Trigonal GaAl4P3As2 from first principles

The starting structure is that of AlP (F-43m), with 1/5 of the Al replaced by Ga and 2/5 of the P replaced by As in one ordered arrangement.

Method
VASP relaxed the cell in PBEsol, with PBE PAW potentials (Al, P, Ga_d, As), a 450 eV cutoff, Gaussian smearing of 0.02 eV. A copy was also relaxed with the machine-learned potential PET-OMAD-S.

Computing times, on virtual CPUs of a shared server
Method | k-points | One run
PBEsol (VASP) | 8×8×8 | 5.1 min on 1 CPU
PET-OMAD-S | n/a | under 1 s on 1 CPU
One run is the wall time to compute the 10-atom cell from scratch, at fixed geometry with those k-points, plus any analysis of its bands, orbitals and charges, which differs between methods.

The formation energy's elemental references include orthorhombic P.

Structure
The crystal is trigonal (R3m). Its primitive cell in JSON:
{"lattice_angstrom": [[-3.9252, 0.0, 0.0], [1.9626, -3.3993, 0.0], [1.9626, 1.1331, 16.0154]], "species": ["Al", "Al", "Al", "Al", "P", "P", "P", "Ga", "As", "As"], "fractional": [[0.9955, 0.9977, 0.9932], [0.1985, 0.5993, 0.7978], [0.4014, 0.2007, 0.6021], [0.6044, 0.8022, 0.4066], [0.2973, 0.6486, 0.9459], [0.5002, 0.2501, 0.7503], [0.7031, 0.8516, 0.5547], [0.8001, 0.4, 0.2001], [0.9018, 0.4509, 0.3528], [0.0977, 0.0489, 0.1466]]}

Properties
Property | Method and value
Band gap (eV) | PBEsol gives 0.97
Formation energy (eV/atom) | PBEsol gives −0.486, PET-OMAD-S gives −0.483
Volume per atom (Å³) | PBEsol gives 21.37, PET-OMAD-S gives 21.36
Bulk modulus (GPa) | PBEsol gives 80, PET-OMAD-S gives 76

In PBEsol the gap is indirect; the valence edge is mainly As p; the conduction edge is mainly Al p and P s.

Stability
At 0 K, PBEsol finds no imaginary vibration at the zone centre.